Relaxed structures from a DFT study of interstitial N in CdS (F-43m)

They can include metastable forms and reference structures, such as a clean host or a free molecule. Learned potentials proposed many of the starting structures, and made any amorphous part.

A periodic cell (Cd27NS27, charge -3), relaxed in r2SCAN:
55
Lattice="-8.8163 0 8.8163 0 8.8163 8.8163 -8.8163 8.8163 0" pbc="T T T"
Cd -2.925 2.93 0.042
Cd -5.907 5.904 0.052
Cd -2.917 0.056 2.921
Cd -0.043 2.929 2.928
Cd -8.762 5.901 2.912
Cd -5.901 8.769 2.916
S -4.407 4.402 4.411
S -7.359 7.354 4.431
S -10.268 10.269 4.432
Cd -5.898 0.063 5.9
Cd -8.779 2.934 5.891
Cd -5.889 5.893 5.893
Cd -0.053 5.902 5.907
Cd -2.918 8.773 5.898
Cd -11.745 11.749 5.891
Cd -8.826 8.81 5.964
S -10.365 7.257 7.269
S -7.285 10.329 7.29
S -7.363 4.424 7.365
S -4.425 7.356 7.364
S -13.203 10.271 7.369
S -10.268 13.194 7.367
Cd -8.816 0.015 8.817
Cd -5.893 2.931 8.778
Cd -2.909 5.902 8.767
Cd -8.815 5.976 8.821
Cd -11.669 8.811 8.808
Cd -5.963 8.808 8.829
Cd -8.817 11.666 8.817
S -13.21 13.227 10.011
S -10.27 4.423 10.273
S -13.204 7.355 10.273
S -16.17 10.277 10.281
S -10.345 10.331 10.349
S -4.427 10.268 10.271
S -7.362 13.193 10.27
S -10.27 16.175 10.275
S -7.26 7.253 10.376
Cd -11.744 5.892 11.743
Cd -8.806 8.81 11.671
Cd -5.887 11.749 11.744
Cd -11.973 11.965 11.97
Cd -14.464 14.47 11.989
S -10.271 7.355 13.207
S -13.225 9.992 13.223
S -7.364 10.273 13.206
S -16.441 13.223 13.244
N -13.226 13.198 13.231
S -10.012 13.229 13.208
S -13.223 16.443 13.23
Cd -14.482 11.961 14.483
Cd -11.987 14.471 14.469
S -10.278 10.277 16.171
S -16.175 16.176 16.177
S -13.241 13.226 16.445

A periodic cell (Cd27NS27, charge -1), relaxed in r2SCAN:
55
Lattice="-8.8163 0 8.8163 0 8.8163 8.8163 -8.8163 8.8163 0" pbc="T T T"
Cd -2.814 0.113 2.892
Cd -0.074 2.883 2.912
Cd -5.9 2.928 2.974
Cd -2.971 5.888 2.967
Cd -5.914 8.821 2.993
S -4.443 4.414 4.443
S -7.382 7.335 4.459
S -10.296 10.335 4.502
Cd -8.719 2.804 5.937
Cd -3.019 2.941 5.949
Cd -11.489 5.808 5.938
Cd -5.903 5.891 5.933
Cd -8.834 8.842 5.932
Cd -2.958 8.815 5.914
Cd -8.924 14.647 5.965
S -13.31 10.202 7.32
S -7.343 4.369 7.388
S -4.415 7.334 7.403
S -7.345 10.312 7.392
S -10.265 7.394 7.464
S -10.421 13.216 7.463
Cd -8.832 5.831 8.836
Cd -8.868 11.76 8.85
Cd -2.977 11.771 8.793
Cd -8.795 17.589 8.815
Cd -11.827 8.844 8.861
Cd -5.882 8.832 8.854
Cd -14.675 11.714 8.85
Cd -11.864 14.699 9.009
S -7.448 7.392 10.234
S -10.337 4.394 10.301
S -13.277 7.331 10.322
S -16.187 10.253 10.306
S -10.375 10.319 10.329
S -4.401 10.304 10.303
S -7.324 13.195 10.282
S -10.2 16.123 10.268
S -13.405 13.233 10.393
Cd -8.865 8.855 11.765
Cd -11.829 11.852 11.809
Cd -8.809 14.649 11.777
Cd -6.242 5.888 11.876
S -12.498 15.742 12.816
S -7.312 10.215 13.227
S -10.312 7.336 13.252
S -13.249 10.281 13.269
S -10.123 13.046 13.25
S -16.374 13.084 13.32
N -14.087 15.846 13.395
Cd -14.67 17.434 14.634
Cd -14.705 11.81 14.71
S -13.177 13.263 16.126
S -10.297 10.253 16.211
S -16.23 16.097 16.192
Cd -14.697 14.687 17.601

A periodic cell (Cd27NS27, charge +1, atomic moments summing to 1.3 μB), relaxed in r2SCAN:
55
Lattice="-8.8163 0 8.8163 0 8.8163 8.8163 -8.8163 8.8163 0" pbc="T T T"
Cd -6.164 8.552 2.653
Cd -2.934 0.053 2.934
Cd -5.876 2.986 2.929
S -4.401 4.434 4.405
S -7.401 7.317 4.438
S -10.282 10.328 4.403
Cd -5.874 0.056 5.873
Cd -8.783 2.991 5.87
Cd -2.927 2.986 5.878
Cd -5.872 5.88 5.876
Cd -11.722 6.022 5.899
Cd -8.79 8.915 5.874
Cd -2.655 8.548 6.159
S -13.223 10.334 7.341
S -7.289 10.394 7.292
S -7.36 4.458 7.363
S -4.431 7.314 7.41
S -10.254 7.463 7.366
S -10.268 13.247 7.354
Cd -8.818 0.042 8.814
Cd -11.758 2.991 8.844
Cd -5.869 2.991 8.784
Cd -8.815 5.966 8.814
Cd -11.745 8.916 8.82
Cd -5.871 8.915 8.788
Cd -8.817 11.767 8.822
Cd -11.726 14.691 8.849
S -13.188 7.344 10.239
S -10.267 4.463 10.266
S -7.364 7.462 10.255
S -4.4 10.329 10.283
S -16.181 10.35 10.266
S -10.342 10.382 10.347
S -7.351 13.25 10.275
S -13.282 13.3 10.275
S -10.28 16.197 10.286
Cd -5.898 6.02 11.719
Cd -8.815 8.915 11.746
Cd -11.725 12.008 11.733
Cd -8.845 14.695 11.733
Cd -8.851 2.991 11.756
Cd -11.753 5.886 11.753
S -10.232 7.342 13.189
S -7.338 10.335 13.226
N -13.216 11.133 13.248
S -16.187 13.324 13.152
S -13.22 16.223 13.22
S -10.27 13.305 13.289
S -13.387 9.575 13.383
Cd -17.611 14.718 14.711
Cd -14.75 12.081 14.753
S -10.268 10.349 16.178
S -13.154 13.329 16.193
S -16.16 16.208 16.162
Cd -14.711 14.724 17.617

A periodic cell (Cd27NS27, charge +3), relaxed in r2SCAN:
55
Lattice="-8.8163 0 8.8163 0 8.8163 8.8163 -8.8163 8.8163 0" pbc="T T T"
Cd -2.906 5.752 2.893
Cd -0.158 3.016 3.037
Cd -5.586 8.02 3.273
S -4.46 4.422 4.398
S -10.342 10.253 4.378
S -7.53 7.278 4.465
Cd -2.925 2.966 5.808
Cd -5.983 5.831 5.856
Cd -0.066 5.953 5.888
Cd -8.925 8.87 5.926
Cd -6.101 11.883 5.893
Cd -2.774 8.569 6.098
S -7.528 4.426 7.283
S -10.369 7.33 7.309
S -4.518 7.316 7.332
S -13.218 10.255 7.263
S -7.389 10.286 7.316
S -10.347 13.263 7.338
Cd -5.573 3.358 8.219
Cd -0.233 8.592 8.634
Cd -8.913 5.938 8.815
Cd -2.96 5.93 8.819
Cd -11.75 8.85 8.774
Cd -5.939 8.864 8.816
Cd -3.045 11.744 8.807
Cd -8.852 11.781 8.768
Cd -5.916 14.597 8.765
S -10.298 4.334 10.204
S -13.164 7.23 10.176
S -7.409 7.36 10.226
S -10.3 10.277 10.241
S -4.458 10.276 10.269
S -13.319 13.219 10.254
S -7.38 13.2 10.266
S -10.329 16.16 10.34
N -16.126 10.708 10.764
S -14.645 10.668 10.805
Cd -11.63 11.849 11.627
Cd -5.975 5.959 11.723
Cd -8.829 8.834 11.715
Cd -5.905 11.756 11.733
Cd -8.878 14.594 11.721
Cd -3.043 8.838 11.757
S -13.652 10.458 12.772
S -10.361 7.358 13.15
S -7.37 10.268 13.182
S -10.357 13.204 13.244
S -16.275 13.325 13.19
S -13.278 16.138 13.19
Cd -5.915 8.817 14.619
Cd -8.855 11.694 14.592
Cd -11.84 14.707 14.672
S -13.268 13.159 16.087
S -10.321 10.302 16.159
S -16.147 16.178 16.176

A periodic cell (Cd27NS27, charge -2, atomic moments summing to 0.7 μB), relaxed in r2SCAN:
55
Lattice="-8.8163 0 8.8163 0 8.8163 8.8163 -8.8163 8.8163 0" pbc="T T T"
Cd -2.943 2.949 0.005
Cd -2.911 0.098 2.913
Cd -0.013 2.947 2.943
Cd -8.785 5.884 2.902
Cd -5.905 8.739 2.914
S -4.408 4.396 4.41
S -7.371 7.33 4.428
S -10.251 10.288 4.436
Cd -5.906 0.099 5.909
Cd -8.807 2.949 5.876
Cd -5.886 5.879 5.888
Cd -0.033 5.883 5.917
Cd -2.914 8.74 5.905
Cd -11.746 11.747 5.891
Cd -8.827 8.804 5.955
S -10.358 7.256 7.275
S -7.288 10.31 7.292
S -7.359 4.409 7.365
S -4.423 7.329 7.377
S -13.2 10.289 7.388
S -10.268 13.19 7.371
Cd -8.817 0.026 8.817
Cd -5.875 2.948 8.813
Cd -8.815 5.956 8.82
Cd -11.677 8.804 8.807
Cd -5.955 8.802 8.83
Cd -8.815 11.656 8.817
Cd -11.718 14.699 8.794
Cd -5.916 14.701 8.842
S -13.18 13.216 10.131
S -10.273 4.408 10.272
S -13.208 7.329 10.261
S -16.158 10.28 10.295
S -10.34 10.311 10.347
S -4.43 10.29 10.251
S -7.363 13.191 10.267
S -10.277 16.185 10.283
S -7.267 7.252 10.369
Cd -11.747 5.88 11.747
Cd -8.804 8.803 11.68
Cd -5.888 11.746 11.745
Cd -11.955 11.889 11.963
Cd -14.492 14.577 11.969
S -10.26 7.331 13.21
S -13.225 10.023 13.226
S -7.381 10.289 13.203
S -10.118 13.218 13.181
N -13.224 13.266 13.228
S -13.225 16.474 13.227
S -16.332 13.214 13.273
Cd -14.494 11.889 14.49
Cd -11.959 14.581 14.486
S -10.29 10.28 16.158
S -16.172 16.185 16.171
S -13.269 13.218 16.324

A periodic cell (Cd27NS27, atomic moments summing to 0.7 μB), relaxed in r2SCAN:
55
Lattice="-8.8163 0 8.8163 0 8.8163 8.8163 -8.8163 8.8163 0" pbc="T T T"
Cd -5.893 5.875 0.017
Cd -2.698 0.223 2.869
Cd -0.036 2.922 2.919
Cd -5.892 2.938 2.976
Cd -8.803 5.854 2.964
Cd -2.974 5.872 2.973
Cd -5.911 8.812 2.988
S -4.441 4.404 4.45
S -7.372 7.328 4.46
S -10.247 10.369 4.536
Cd -8.757 2.838 5.927
Cd -5.9 5.877 5.935
Cd -8.803 8.826 5.937
Cd -2.969 8.802 5.92
Cd -5.898 11.736 5.921
Cd -3.011 2.961 5.962
Cd -11.518 5.751 5.987
Cd -8.941 14.655 5.97
S -13.295 10.194 7.313
S -7.36 4.372 7.383
S -4.425 7.325 7.407
S -10.279 7.376 7.428
S -7.347 10.281 7.433
S -10.402 13.218 7.477
Cd -8.836 5.841 8.841
Cd -14.707 11.693 8.825
Cd -2.977 11.767 8.801
Cd -11.823 8.828 8.859
Cd -5.873 8.802 8.878
Cd -8.862 11.755 8.862
Cd -11.862 14.699 8.986
S -10.333 4.391 10.304
S -13.265 7.328 10.328
S -7.433 7.368 10.284
S -16.194 10.245 10.311
S -10.372 10.304 10.321
S -4.396 10.29 10.322
S -7.34 13.197 10.301
S -10.22 16.144 10.277
S -13.387 13.199 10.362
Cd -6.219 5.78 11.814
Cd -8.899 8.835 11.77
Cd -11.835 11.806 11.797
S -12.49 15.78 12.754
S -7.347 10.233 13.208
S -10.18 13.091 13.239
S -10.323 7.325 13.261
S -13.251 10.266 13.271
N -14.057 15.971 13.271
S -16.327 13.106 13.356
Cd -14.742 17.52 14.651
S -13.222 13.253 16.139
S -10.308 10.259 16.199
S -16.205 16.097 16.177
Cd -17.613 17.603 17.611

A periodic cell (Cd27NS27, charge +2, atomic moments summing to 0.6 μB), relaxed in r2SCAN:
55
Lattice="-8.8163 0 8.8163 0 8.8163 8.8163 -8.8163 8.8163 0" pbc="T T T"
Cd -2.831 5.717 2.932
Cd -0.203 3.014 3.037
Cd -5.538 7.983 3.241
S -4.447 4.416 4.42
S -10.373 10.266 4.433
S -7.483 7.243 4.478
Cd -6.004 11.77 5.809
Cd -2.965 2.963 5.894
Cd -5.963 5.811 5.931
Cd -8.876 8.863 5.9
S -10.333 7.328 7.306
S -4.468 7.384 7.269
S -7.392 10.305 7.324
S -10.32 13.289 7.329
S -7.448 4.334 7.372
S -13.257 10.269 7.377
Cd -5.513 3.375 8.521
Cd -0.223 8.752 8.616
Cd -5.947 14.63 8.732
Cd -8.864 5.923 8.791
Cd -2.878 6.071 8.768
Cd -11.737 8.817 8.806
Cd -5.92 8.851 8.784
Cd -8.865 11.798 8.781
Cd -3.064 11.771 8.755
S -10.28 4.311 10.165
S -13.097 7.116 10.164
S -7.393 7.367 10.231
S -10.32 10.302 10.261
S -4.458 10.297 10.254
S -7.377 13.224 10.268
S -13.136 13.419 10.297
S -10.262 16.277 10.336
S -15.001 10.281 10.646
N -16.498 10.311 10.693
Cd -5.946 5.967 11.735
Cd -8.839 8.839 11.715
Cd -11.746 11.809 11.694
Cd -5.895 11.779 11.736
Cd -8.886 14.646 11.702
Cd -3.047 8.864 11.757
S -13.456 10.269 12.969
S -10.345 7.368 13.171
S -7.373 10.293 13.181
S -10.341 13.219 13.217
S -16.236 13.261 13.158
S -13.285 16.186 13.227
Cd -11.841 8.849 14.591
Cd -8.848 11.743 14.608
Cd -8.847 5.947 14.668
Cd -5.92 8.875 14.657
Cd -11.814 14.717 14.658
S -13.299 13.187 16.048
S -10.39 10.322 16.067
S -16.178 16.227 16.178

A periodic cell (Cd27NS27, charge +3), relaxed in r2SCAN:
55
Lattice="-8.8163 0 8.8163 0 8.8163 8.8163 -8.8163 8.8163 0" pbc="T T T"
S -5.981 5.392 2.752
Cd -9.232 6.189 3.237
S -4.633 4.519 4.205
S -10.348 10.255 4.331
S -7.399 7.384 4.435
Cd -0.023 5.828 5.807
Cd -8.894 8.874 5.903
Cd -5.998 5.961 6.042
Cd -11.694 11.564 5.958
S -7.404 4.377 7.335
S -10.348 7.334 7.303
S -4.389 7.328 7.318
S -13.332 10.266 7.304
S -7.348 10.278 7.348
S -10.376 13.233 7.282
Cd -14.524 6.098 8.46
Cd -9.122 11.507 8.544
Cd -11.765 8.867 8.744
Cd -5.946 2.942 8.814
Cd -3.033 5.831 8.822
Cd -8.872 5.875 8.775
Cd -5.927 8.714 8.765
S -4.34 10.146 10.134
S -10.317 4.37 10.24
S -13.237 7.366 10.239
S -16.221 10.265 10.248
S -10.32 16.131 10.187
S -7.404 7.315 10.253
S -10.334 10.279 10.306
S -13.296 13.2 10.262
N -6.622 13.197 10.673
Cd -11.577 5.985 11.635
Cd -5.954 11.192 11.601
Cd -8.847 2.933 11.71
Cd -5.94 5.864 11.724
Cd -8.875 8.742 11.722
Cd -14.748 8.894 11.72
Cd -11.867 11.758 11.726
Cd -11.804 17.546 11.719
S -7.467 10.225 13.229
S -13.269 10.257 13.207
S -16.215 13.192 13.178
S -10.354 13.164 13.208
S -13.275 16.121 13.201
S -10.321 7.344 13.258
Cd -5.945 8.767 14.636
Cd -14.757 11.747 14.615
Cd -11.796 8.847 14.676
Cd -8.867 11.769 14.694
Cd -11.828 14.652 14.677
S -10.31 10.273 16.116
S -13.274 13.144 16.133
S -16.279 16.153 16.118
Cd -8.866 8.856 17.596
Cd -11.743 11.748 17.572

A periodic cell (Cd27NS27, charge +3), relaxed in r2SCAN:
55
Lattice="-8.8163 0 8.8163 0 8.8163 8.8163 -8.8163 8.8163 0" pbc="T T T"
Cd -3.001 5.832 2.883
Cd -5.766 8.383 3.04
Cd -0.43 3.215 3.202
S -4.438 4.37 4.381
S -7.449 7.294 4.412
S -10.331 10.195 4.391
Cd -2.993 2.879 5.83
Cd -5.921 5.839 5.822
Cd -0.092 5.899 5.895
Cd -2.928 8.742 5.881
Cd -8.853 8.805 5.898
Cd -5.933 11.771 6.054
S -7.432 4.401 7.303
S -10.312 7.319 7.317
S -4.463 7.32 7.294
S -13.242 10.19 7.303
S -7.39 10.236 7.349
S -10.338 13.17 7.306
Cd -5.639 3.182 8.4
Cd -0.318 8.535 8.507
Cd -2.926 5.906 8.732
Cd -8.847 5.906 8.785
Cd -11.728 8.804 8.78
Cd -5.911 8.79 8.805
Cd -8.842 11.743 8.793
Cd -3.024 11.709 8.814
Cd -5.934 14.626 8.791
S -10.333 4.396 10.192
S -13.218 7.287 10.173
S -10.282 10.232 10.247
S -7.38 7.312 10.255
S -4.461 10.252 10.26
S -13.22 13.192 10.27
S -7.376 13.183 10.258
S -10.325 16.133 10.293
N -15.583 10.455 10.764
S -14.833 11.431 11.581
Cd -5.901 5.974 11.736
Cd -8.828 8.787 11.732
Cd -3.026 8.808 11.71
Cd -5.912 11.735 11.726
Cd -11.56 11.781 11.702
Cd -8.835 14.631 11.702
S -13.307 10.334 13.134
S -10.344 7.309 13.165
S -7.377 10.253 13.18
S -16.183 13.199 13.234
S -10.288 13.235 13.24
S -13.237 16.136 13.216
Cd -5.93 8.803 14.614
Cd -8.817 11.717 14.619
Cd -11.778 14.699 14.678
S -10.347 10.307 16.103
S -16.167 16.13 16.128
S -13.217 13.226 16.155

A periodic cell (Cd27NS27, charge +2, atomic moments summing to 0.7 μB), relaxed in r2SCAN:
55
Lattice="-8.8163 0 8.8163 0 8.8163 8.8163 -8.8163 8.8163 0" pbc="T T T"
Cd -3.098 5.953 2.896
Cd -0.249 3.095 3.023
S -7.377 7.457 4.221
S -4.478 4.361 4.37
S -10.284 10.195 4.354
Cd -5.676 6.198 5.499
Cd -2.865 2.959 5.739
Cd -3.107 8.788 5.745
Cd -5.929 11.749 5.828
Cd -8.811 8.8 5.869
S -12.949 10.082 7.173
S -10.127 7.161 7.3
S -4.477 7.308 7.343
S -7.366 10.267 7.307
S -10.301 13.217 7.288
S -7.521 3.759 7.931
Cd -0.236 8.663 8.623
Cd -2.841 5.967 8.741
Cd -11.559 8.633 8.77
Cd -5.969 8.8 8.801
Cd -8.839 11.747 8.761
Cd -3.124 11.69 8.806
Cd -5.92 14.671 8.768
Cd -13.486 11.68 8.89
N -6.883 2.666 9.031
Cd -8.905 5.77 8.998
S -16.544 10.447 10.063
S -13.31 7.419 10.179
S -7.367 13.189 10.235
S -10.534 4.382 10.293
S -7.357 7.264 10.279
S -10.266 10.242 10.256
S -4.503 10.2 10.308
S -10.274 16.158 10.338
S -12.912 13.377 10.476
Cd -14.783 8.979 11.524
Cd -8.816 8.771 11.742
Cd -5.967 11.716 11.719
Cd -8.809 14.62 11.721
Cd -3.022 8.772 11.756
Cd -14.704 14.686 11.775
Cd -11.546 11.72 11.89
S -13.311 10.318 13.083
S -10.368 7.33 13.172
S -7.359 10.227 13.241
S -16.21 13.2 13.167
S -13.223 16.096 13.264
S -10.118 13.19 13.36
Cd -8.852 5.892 14.617
Cd -11.751 14.625 14.696
Cd -14.718 17.582 14.681
Cd -8.907 11.495 14.756
S -10.531 10.184 16.13
S -13.287 13.195 16.117
S -16.209 16.143 16.13

A periodic cell (Cd27NS27, charge +2, atomic moments summing to 0.6 μB), relaxed in r2SCAN:
55
Lattice="-8.8163 0 8.8163 0 8.8163 8.8163 -8.8163 8.8163 0" pbc="T T T"
Cd -5.863 8.761 2.915
Cd -2.927 5.835 2.96
S -4.433 4.353 4.348
S -7.324 7.245 4.349
S -10.351 10.315 4.289
Cd -8.453 9.189 5.328
Cd -2.934 2.981 5.834
Cd -5.816 5.844 5.85
Cd -2.906 8.756 5.874
Cd -8.792 14.643 5.86
S -7.338 4.348 7.24
S -13.303 10.32 7.233
S -4.378 7.276 7.323
S -7.323 10.219 7.316
S -10.276 13.174 7.322
N -10.156 6.904 7.458
S -9.801 8.342 7.811
Cd -5.91 2.969 8.796
Cd -5.854 8.701 8.793
Cd -2.943 11.613 8.813
Cd -8.831 11.737 8.78
Cd -11.732 14.649 8.803
Cd -5.932 14.618 8.789
Cd -8.783 17.588 8.809
Cd -8.656 5.58 8.936
Cd -12.278 9.183 9.134
S -10.35 4.345 10.256
S -13.249 7.238 10.276
S -7.313 7.234 10.283
S -10.291 10.208 10.278
S -4.44 10.184 10.265
S -16.132 10.25 10.273
S -7.35 13.124 10.264
S -13.195 13.164 10.277
S -10.263 16.11 10.256
Cd -8.791 2.964 11.679
Cd -8.806 8.691 11.745
Cd -5.882 11.675 11.728
Cd -8.824 14.624 11.68
Cd -11.767 17.543 11.693
Cd -11.756 11.774 11.82
Cd -14.607 14.655 11.802
S -10.278 7.269 13.22
S -13.201 10.213 13.214
S -7.348 10.184 13.164
S -16.132 13.162 13.213
S -10.217 13.18 13.249
S -13.122 16.106 13.299
Cd -14.73 17.546 14.649
Cd -8.799 11.618 14.661
Cd -14.596 11.774 14.665
Cd -11.708 14.58 14.722
S -10.262 10.206 16.16
S -13.173 13.176 16.212
S -16.158 16.101 16.15

A periodic cell (Cd27NS27, charge +1, atomic moments summing to 1.3 μB), relaxed in r2SCAN:
55
Lattice="-8.8163 0 8.8163 0 8.8163 8.8163 -8.8163 8.8163 0" pbc="T T T"
Cd -0.007 0.037 0.029
Cd -2.95 2.962 0.091
Cd -6.144 8.556 2.68
Cd -8.827 5.894 2.947
Cd -2.965 0.011 2.976
Cd -5.899 2.96 2.98
Cd -0.046 2.95 2.987
Cd -2.957 5.858 2.979
S -4.426 4.412 4.449
S -10.318 10.294 4.442
S -7.385 7.336 4.462
Cd -5.908 0.013 5.917
Cd -8.792 2.983 5.9
Cd -5.886 5.877 5.907
Cd -11.766 5.964 5.93
Cd -8.851 8.856 5.904
Cd -11.775 11.774 5.92
Cd -8.816 14.679 5.926
Cd -5.981 11.967 5.997
Cd -2.679 8.593 6.172
S -7.325 10.316 7.336
S -7.376 4.453 7.39
S -10.301 7.409 7.405
S -4.461 7.362 7.401
S -13.254 10.298 7.375
S -10.304 13.229 7.392
Cd -5.891 2.976 8.804
Cd -2.934 5.929 8.834
Cd -8.836 11.747 8.845
Cd -5.907 14.657 8.805
Cd -8.844 5.93 8.855
Cd -11.78 8.883 8.86
Cd -5.909 8.869 8.879
S -13.317 13.338 10.249
S -10.279 4.427 10.323
S -13.21 7.277 10.251
S -7.412 7.42 10.323
S -16.184 10.339 10.299
S -4.424 10.3 10.335
S -7.366 13.218 10.309
S -10.287 16.193 10.314
S -10.366 10.369 10.364
Cd -11.697 12.107 11.669
Cd -5.941 5.969 11.781
Cd -8.869 8.901 11.798
S -13.047 9.644 13.055
S -10.256 7.304 13.237
N -13.262 11.2 13.186
S -16.203 13.262 13.211
S -7.362 10.302 13.268
S -10.264 13.304 13.309
S -13.252 16.181 13.262
S -10.272 10.353 16.215
S -13.174 13.238 16.208
S -16.188 16.167 16.207

A periodic cell (Cd27NS27, atomic moments summing to 0.7 μB), relaxed in r2SCAN:
55
Lattice="-8.8163 0 8.8163 0 8.8163 8.8163 -8.8163 8.8163 0" pbc="T T T"
Cd -5.978 8.598 2.795
Cd -2.935 0.065 2.929
Cd -5.861 2.996 2.913
S -4.385 4.449 4.39
S -7.406 7.287 4.432
S -10.268 10.332 4.4
S -4.853 9.566 4.873
Cd -5.863 0.064 5.869
Cd -8.813 2.982 5.864
Cd -2.917 2.998 5.87
Cd -5.873 5.882 5.888
Cd -11.708 6.003 5.887
Cd -8.726 8.934 5.862
Cd -2.773 8.595 5.978
S -10.22 7.464 7.333
S -13.211 10.341 7.339
S -7.29 10.456 7.29
S -7.353 4.419 7.362
S -4.407 7.283 7.415
S -10.272 13.26 7.362
Cd -5.858 8.927 8.714
Cd -8.816 0.058 8.824
Cd -11.75 2.98 8.789
Cd -5.864 2.984 8.825
Cd -14.723 5.938 8.827
Cd -8.8 5.956 8.796
Cd -11.704 8.912 8.792
Cd -8.821 11.767 8.83
Cd -11.732 14.68 8.881
S -10.247 4.431 10.238
S -13.148 7.353 10.216
S -7.333 7.466 10.212
S -16.131 10.293 10.306
S -4.397 10.332 10.26
S -10.341 10.385 10.347
S -13.254 13.27 10.307
S -7.357 13.262 10.283
S -10.277 16.202 10.293
Cd -8.808 2.978 11.743
Cd -11.72 5.889 11.719
Cd -5.89 6.006 11.698
Cd -8.784 8.916 11.705
Cd -8.867 14.685 11.755
Cd -11.845 11.818 11.853
S -10.205 7.35 13.141
S -16.239 13.389 13.139
S -7.328 10.342 13.213
S -13.216 16.222 13.214
N -13.319 11.132 13.304
S -10.3 13.269 13.263
Cd -8.826 5.942 14.723
Cd -14.717 12.156 14.691
S -10.291 10.294 16.136
S -13.157 13.379 16.223
S -16.159 16.226 16.163

A periodic cell (Cd27NS27, charge -1), relaxed in r2SCAN:
55
Lattice="-8.8163 0 8.8163 0 8.8163 8.8163 -8.8163 8.8163 0" pbc="T T T"
Cd -8.794 5.974 2.9
Cd -3.162 6.116 3
Cd -0.349 3.196 3.249
S -7.329 7.51 4.31
S -4.455 4.429 4.416
S -10.314 10.144 4.418
Cd -2.869 2.986 5.784
Cd -5.892 6.043 5.785
Cd -11.751 5.956 5.861
Cd -8.887 8.692 5.988
Cd -5.961 11.788 6.01
Cd -0.094 6.116 6.071
S -7.182 4.344 7.138
S -12.988 10.047 7.096
S -4.411 7.418 7.329
S -7.386 10.202 7.41
S -10.319 13.247 7.377
S -10.112 7.04 7.454
Cd -5.439 2.947 8.369
Cd -11.589 8.643 8.73
Cd -14.731 5.96 8.821
Cd -2.869 6.048 8.813
Cd -8.84 11.755 8.82
Cd -8.764 0.318 8.859
Cd -5.993 8.674 8.908
Cd -3.099 11.783 8.872
Cd -8.566 5.09 9.133
S -15.895 10.705 9.991
S -13.036 13.17 10.114
S -7.384 7.094 10.305
S -13.344 7.544 10.257
S -10.254 10.196 10.271
S -4.488 10.198 10.303
S -7.356 13.242 10.275
S -10.202 16.327 10.25
S -10.674 4.502 10.421
N -7.63 3.37 10.542
Cd -15.047 13.896 11.479
Cd -8.783 8.675 11.701
Cd -14.764 9.136 11.678
Cd -11.665 11.766 11.71
Cd -5.9 11.753 11.751
Cd -11.884 17.509 11.806
S -13.338 15.861 13.042
S -7.345 10.194 13.169
S -13.259 10.456 13.24
S -10.24 13.271 13.17
S -10.378 7.444 13.288
S -16.335 13.313 13.585
Cd -14.625 17.462 14.508
Cd -8.784 11.758 14.584
Cd -11.807 8.99 14.722
S -10.324 10.456 16.173
S -13.269 13.295 16.186
S -16.164 16.36 16.253

A periodic cell (Cd27NS27, charge -1), relaxed in r2SCAN:
55
Lattice="-8.8163 0 8.8163 0 8.8163 8.8163 -8.8163 8.8163 0" pbc="T T T"
Cd -3.027 5.845 2.877
Cd -5.973 8.864 2.934
S -4.482 4.4 4.384
S -7.403 7.342 4.405
S -10.32 10.285 4.384
Cd -2.989 2.942 5.819
Cd -14.46 8.919 5.819
Cd -3.03 8.867 5.841
Cd -5.929 5.886 5.873
Cd -0.399 5.934 5.912
Cd -8.866 8.837 5.878
S -7.4 4.408 7.341
S -4.451 7.337 7.339
S -7.383 10.295 7.346
S -10.329 7.355 7.354
S -13.201 10.382 7.417
S -10.453 13.132 7.413
Cd -14.521 5.814 8.831
Cd -8.86 5.893 8.825
Cd -5.918 8.817 8.813
Cd -11.77 8.853 8.847
Cd -2.907 11.678 8.809
Cd -8.846 11.783 8.816
Cd -5.955 2.964 8.854
Cd -3.04 5.859 8.871
S -16.267 10.241 10.223
S -7.333 13.254 10.239
S -10.32 16.131 10.249
S -10.325 4.392 10.273
S -7.38 7.34 10.303
S -13.26 7.415 10.325
S -10.283 10.3 10.326
S -4.445 10.28 10.277
S -13.349 13.234 10.365
Cd -8.827 2.942 11.737
Cd -2.901 8.819 11.67
Cd -5.944 11.75 11.724
Cd -8.846 14.702 11.706
Cd -8.823 8.818 11.807
Cd -11.812 11.765 11.759
Cd -14.803 14.719 11.902
S -10.477 7.404 13.094
S -13.103 16.141 13.122
S -13.349 10.341 13.22
S -10.254 13.184 13.193
S -7.316 10.262 13.254
S -16.368 13.271 13.277
Cd -8.842 11.705 14.701
Cd -14.8 11.881 14.693
Cd -11.738 14.665 14.655
S -15.473 15.771 15.692
N -17.075 16.18 15.988
S -10.332 10.25 16.125
S -13.113 13.112 16.123
Cd -17.618 17.511 17.51

A periodic cell (Cd27NS27, charge +3), relaxed in r2SCAN:
55
Lattice="-8.8163 0 8.8163 0 8.8163 8.8163 -8.8163 8.8163 0" pbc="T T T"
Cd -5.898 8.685 2.897
Cd -2.875 5.764 2.993
S -10.332 10.264 4.317
S -4.383 4.315 4.401
S -7.286 7.148 4.364
Cd -8.398 9.108 5.228
Cd -5.795 5.766 5.904
Cd -2.909 8.741 5.872
Cd -11.731 11.729 5.866
S -7.4 4.37 7.276
S -4.394 7.284 7.318
S -13.291 10.267 7.259
S -10.289 13.183 7.309
S -7.447 10.154 7.388
N -9.685 7.573 7.932
S -9.713 9.045 7.913
Cd -5.98 2.925 8.758
Cd -5.804 8.703 8.834
Cd -2.9 11.627 8.791
Cd -8.757 11.986 8.83
Cd -11.768 14.644 8.791
Cd -5.913 14.635 8.762
Cd -8.806 17.562 8.789
Cd -8.683 5.735 8.921
Cd -12.406 9.11 9.199
S -10.213 10.138 10.133
S -10.317 4.364 10.211
S -13.218 13.103 10.228
S -10.277 16.079 10.24
S -13.238 7.152 10.33
S -7.275 7.274 10.318
S -16.146 10.192 10.268
S -4.396 10.212 10.259
S -7.25 13.171 10.349
Cd -8.83 2.923 11.633
Cd -8.845 14.633 11.679
Cd -11.749 17.535 11.67
Cd -8.762 8.697 11.791
Cd -5.814 11.645 11.778
Cd -11.815 11.708 11.765
Cd -14.657 14.575 11.753
S -10.277 7.283 13.205
S -13.232 10.159 13.189
S -7.34 10.214 13.192
S -16.176 13.108 13.203
S -10.24 13.086 13.164
S -13.208 16.113 13.208
Cd -12.043 14.288 14.369
Cd -14.65 11.709 14.622
Cd -17.619 14.646 14.649
Cd -8.808 11.626 14.691
Cd -14.752 17.536 14.66
S -10.27 10.188 16.143
S -16.167 16.077 16.141
S -13.239 13.097 16.183
